Relaxed structures: Cd5Zn3S7Te

One point defect at a time was put into Cd5Zn3S7Te: S vacancy (site 5 of 5); Cd vacancy (site 2 of 3); O interstitial. The perfect cell has 32 atoms. Its lattice was held, and the atoms relaxed.

Cd5Zn3S7Te (Cm), relaxed in r2SCAN:
{"group": "Cm", "cell": {"a": 14.231, "b": 8.14, "c": 6.651, "beta": 90.46}, "sites": [["Cd", "2a", 0.3324, 0.5, 0.4541], ["Cd", "4b", 0.0865, 0.2469, 0.5086], ["Cd", "4b", 0.4219, 0.2266, 0.0073], ["S", "2a", 0.1608, 0.5, 0.355], ["S", "2a", 0.1756, 0, 0.3632], ["S", "2a", 0.3197, 0, 0.8575], ["S", "4b", 0.0915, 0.2472, 0.8931], ["S", "4b", 0.4154, 0.229, 0.3887], ["Te", "2a", 0.3264, 0.5, 0.8746], ["Zn", "2a", 0.1557, 0.5, 0.0059], ["Zn", "2a", 0.1693, 0, 0.0069], ["Zn", "2a", 0.3296, 0, 0.5037]]}

A neutral S vacancy (site 5 of 5) in Cd5Zn3S7Te (Cm), 32-atom cell, relaxed in r2SCAN:
31
Lattice="0 -8.14 0 -7.1156 4.07 -0.0288 -0.054 0 -13.3018" pbc="T T T"
Zn -2.304 -4.07 -13.257
Cd -6.079 -1.895 -13.294
Zn -2.49 0 -13.291
Cd -6.079 1.895 -13.294
S -2.372 -4.07 -10.923
S -2.619 0 -10.878
S -6.028 -1.93 -10.727
S -6.028 1.93 -10.727
Zn -4.874 0 -10.363
Cd -4.749 -4.07 -10.097
Cd -1.358 -6.127 -9.857
Cd -1.358 -2.013 -9.857
S -1.35 -6.12 -7.331
Te -4.862 -4.07 -7.329
S -1.35 -2.02 -7.331
Cd -5.839 -1.37 -6.831
Cd -5.839 1.37 -6.831
Zn -2.351 -4.07 -6.587
Zn -1.912 0 -6.382
S -2.307 -4.07 -4.268
S -5.899 -1.85 -4.169
S -5.899 1.85 -4.169
S -2.464 0 -4.15
Cd -4.781 -4.07 -3.734
Cd -1.164 -6.096 -3.272
Cd -1.164 -2.044 -3.272
Zn -4.756 0 -3.314
Te -4.649 -4.07 -0.905
S -4.599 0 -0.935
S -1.329 -6.125 -0.696
S -1.329 -2.015 -0.696

A neutral S vacancy (site 5 of 5) in Cd5Zn3S7Te (Cm), 32-atom cell, relaxed in PBEsol:
31
Lattice="0 -8.0679 0 -7.052 4.0339 -0.0255 -0.0478 0 -13.2" pbc="T T T"
Zn -2.308 -4.034 -13.183
Cd -6.016 -1.852 -13.137
Zn -2.515 0 -13.132
Cd -6.016 1.852 -13.137
S -2.398 -4.034 -10.859
S -2.754 0 -10.719
S -6.02 -1.897 -10.606
S -6.02 1.897 -10.606
Cd -4.767 -4.034 -10.061
Cd -1.405 -6.109 -9.835
Cd -1.405 -1.959 -9.835
Zn -4.975 0 -9.756
S -1.273 -6.056 -7.305
Te -4.728 -4.034 -7.295
S -1.273 -2.012 -7.305
Cd -5.762 -1.392 -6.912
Cd -5.762 1.392 -6.912
Zn -2.243 -4.034 -6.516
Zn -1.768 0 -6.317
S -5.809 -1.814 -4.254
S -5.809 1.814 -4.254
S -2.25 -4.034 -4.211
S -2.372 0 -4.113
Cd -4.726 -4.034 -3.749
Zn -4.672 0 -3.328
Cd -1.088 -6.038 -3.227
Cd -1.088 -2.03 -3.227
S -4.578 0 -0.963
Te -4.661 -4.034 -0.933
S -1.321 -6.081 -0.678
S -1.321 -1.986 -0.678

A neutral Cd vacancy (site 2 of 3) in Cd5Zn3S7Te (Cm), 32-atom cell, spin-polarized, relaxed in r2SCAN:
31
Lattice="0 -8.14 0 -7.1156 4.07 -0.0288 -0.054 0 -13.3018" pbc="T T T"
Zn -2.472 0 -13.268
Zn -2.246 -4.07 -13.153
Cd -6.028 -1.875 -13.104
Cd -6.028 1.875 -13.104
S -2.389 -4.07 -10.869
S -2.549 0 -10.9
S -5.921 -1.897 -10.596
S -5.921 1.897 -10.596
Cd -1.268 -6.117 -9.958
Cd -1.268 -2.023 -9.958
Zn -4.745 0 -9.958
Te -4.649 -4.07 -8.004
S -4.581 0 -7.579
S -1.34 -6.146 -7.37
S -1.34 -1.994 -7.37
Zn -2.269 -4.07 -6.721
Cd -5.996 -1.94 -6.722
Cd -5.996 1.94 -6.722
Zn -2.441 0 -6.583
S -2.373 -4.07 -4.382
S -5.937 -1.878 -4.163
S -2.52 0 -4.208
S -5.937 1.878 -4.163
Cd -4.779 -4.07 -3.59
Cd -1.253 -6.096 -3.278
Cd -1.253 -2.044 -3.278
Zn -4.73 0 -3.327
S -4.6 0 -0.942
Te -4.622 -4.07 -0.817
S -1.271 -6.114 -0.697
S -1.271 -2.026 -0.697

A neutral Cd vacancy (site 2 of 3) in Cd5Zn3S7Te (Cm), 32-atom cell, spin-polarized, relaxed in PBEsol (doubtful):
31
Lattice="0 -8.0679 0 -7.052 4.0339 -0.0255 -0.0478 0 -13.2" pbc="T T T"
Zn -2.148 -4.034 -13.057
Zn -2.431 0 -13.147
Cd -5.944 -1.874 -12.981
Cd -5.944 1.874 -12.981
S -2.403 -4.034 -10.815
S -2.502 0 -10.795
S -5.85 -1.891 -10.499
S -5.85 1.891 -10.499
Cd -1.25 -6.026 -9.894
Cd -1.25 -2.042 -9.894
Zn -4.688 0 -9.871
Te -4.637 -4.034 -8.03
S -4.582 0 -7.508
S -1.355 -6.085 -7.326
S -1.355 -1.983 -7.326
Zn -2.31 -4.034 -6.655
Cd -5.95 -1.979 -6.653
Cd -5.95 1.979 -6.653
Zn -2.438 0 -6.551
S -2.342 -4.034 -4.329
S -2.498 0 -4.181
S -5.889 -1.861 -4.121
S -5.889 1.861 -4.121
Cd -4.736 -4.034 -3.572
Cd -1.241 -6.051 -3.25
Cd -1.241 -2.017 -3.25
Zn -4.685 0 -3.291
S -4.552 0 -0.916
Te -4.542 -4.034 -0.82
S -1.232 -6.075 -0.695
S -1.232 -1.993 -0.695

A neutral O interstitial in Cd5Zn3S7Te (Cm), 32-atom cell, relaxed in r2SCAN:
33
Lattice="0 -8.14 0 -7.1156 4.07 -0.0288 -0.054 0 -13.3018" pbc="T T T"
Zn -2.311 -4.2 -13.303
Cd -6.189 -1.927 -13.303
Cd -6.107 1.8 -13.258
S -2.36 -4.158 -10.97
S -2.56 -0.05 -10.937
S -5.981 -1.898 -10.762
S -5.978 1.835 -10.725
Cd -4.795 -4.098 -10.311
Cd -1.312 -2.076 -9.994
Zn -4.746 -0.038 -10.017
Cd -1.299 -6.222 -9.949
S -4.464 0.183 -7.677
Te -4.721 -4.014 -7.512
S -1.065 -5.709 -7.414
S -1.309 -1.977 -7.432
Zn -2.297 -3.899 -6.63
Cd -5.774 -1.658 -6.589
Cd -6.046 1.89 -6.59
Zn -2.54 -0.252 -6.451
O -1.405 -6.84 -6.309
S -2.402 -4.152 -4.337
S -6 -1.944 -4.097
S -2.682 -0.293 -4.113
S -5.984 1.773 -4.07
Cd -1.367 -6.333 -3.596
Cd -4.821 -4.141 -3.63
Cd -1.275 -2.206 -3.187
Zn -4.834 -0.111 -3.222
S -1.377 -6.211 -0.868
S -4.642 -0.074 -0.903
Te -4.705 -4.123 -0.843
S -1.357 -2.106 -0.663
Zn -2.443 -0.033 -0.022

A neutral O interstitial in Cd5Zn3S7Te (Cm), 32-atom cell, relaxed in PBEsol:
33
Lattice="0 -8.0679 0 -7.052 4.0339 -0.0255 -0.0478 0 -13.2" pbc="T T T"
Zn -2.28 -4.167 -13.201
Cd -6.125 -1.909 -13.192
Cd -6.046 1.79 -13.159
S -2.338 -4.128 -10.883
S -2.527 -0.051 -10.849
S -5.927 -1.889 -10.676
S -5.924 1.82 -10.648
Cd -4.75 -4.068 -10.223
Cd -1.283 -6.169 -9.859
Cd -1.297 -2.063 -9.921
Zn -4.699 -0.04 -9.944
S -4.414 0.223 -7.626
Te -4.693 -3.968 -7.451
S -1.042 -5.667 -7.353
S -1.302 -1.971 -7.385
Zn -2.282 -3.878 -6.583
Cd -5.702 -1.605 -6.551
Cd -6.007 1.883 -6.526
Zn -2.523 -0.265 -6.398
O -1.361 -6.806 -6.253
S -2.383 -4.123 -4.301
S -5.944 -1.922 -4.08
S -2.651 -0.288 -4.075
S -5.936 1.761 -4.032
Cd -4.783 -4.099 -3.609
Cd -1.347 -6.275 -3.548
Cd -1.269 -2.19 -3.161
Zn -4.79 -0.109 -3.193
S -1.358 -6.16 -0.868
S -4.601 -0.072 -0.889
Te -4.661 -4.081 -0.846
S -1.344 -2.089 -0.659
Zn -2.415 -0.036 -0.017
